Crystal record: Ga5N2P2As (C2221)

This crystal was derived from Ga5N2P2As (Imm2; itself made from GaP by substitution) by rearranging the P and As atoms into a pattern of space group C2221.

How was it computed?
VASP relaxed the cell in r2SCAN, with PBE PAW potentials (N, P, Ga_d, As), a 520 eV cutoff, Gaussian smearing of 0.02 eV. That geometry also served for the hybrid HSE06 (VASP). A copy was also relaxed with PBEsol (VASP).

Computing times, on virtual CPUs of a shared Intel Xeon server
Method | k-points | One run
r2SCAN (VASP) | 4×4×4 | not given
PBEsol (VASP) | 4×4×4 | not given
GLLB-SC (GPAW) | 4×4×4 | 8.7 min on 2 CPUs
v2-sregTM (VASP) | 4×4×4 | not given
HSE06 (VASP) | 3×3×3 | not given
One run is the wall time to compute the 20-atom cell from scratch, at fixed geometry with those k-points, plus any analysis of its bands, orbitals and charges, which differs between methods.

The formation energy's elemental references include orthorhombic P.

Where are the atoms?
data_Ga5N2P2As
_symmetry_space_group_name_H-M 'C2221'
_symmetry_Int_Tables_number 20
_cell_length_a 5.165
_cell_length_b 24.953
_cell_length_c 5.166
_cell_angle_alpha 90
_cell_angle_beta 90
_cell_angle_gamma 90
loop_
_atom_site_label
_atom_site_fract_x
_atom_site_fract_y
_atom_site_fract_z
N1 0 0.0363 0.25
N2 0 0.4641 0.25
P1 0 0.6337 0.25
As1 0 0.1355 0.75
P2 0 0.2501 0.25
Ga1 0.2583 0.1931 0.4913
Ga2 0.2536 0.0757 0.0025
Ga3 0.7523 0 0

What is known of its stability?
At 0 K, the machine-learned potential PET-OMat-S+D3(BJ) finds no imaginary vibration in a supercell of 80 atoms. In r2SCAN another ordering, of space group F222, lies 3 meV/atom lower.

What does the calculation predict?
Band gap (eV): r2SCAN gives 0.94, HSE06 gives 1.42, PBEsol gives 0.53
Formation energy (eV/atom): r2SCAN gives −0.356, PBEsol gives −0.274
Volume per atom (Å³): r2SCAN gives 16.65, PBEsol gives 16.54
Harmonic-mean electron mass (m_e): r2SCAN gives 0.111, PBEsol gives 0.077

In r2SCAN the gap is direct in this ordered cell; the valence edge is mainly P p and As p.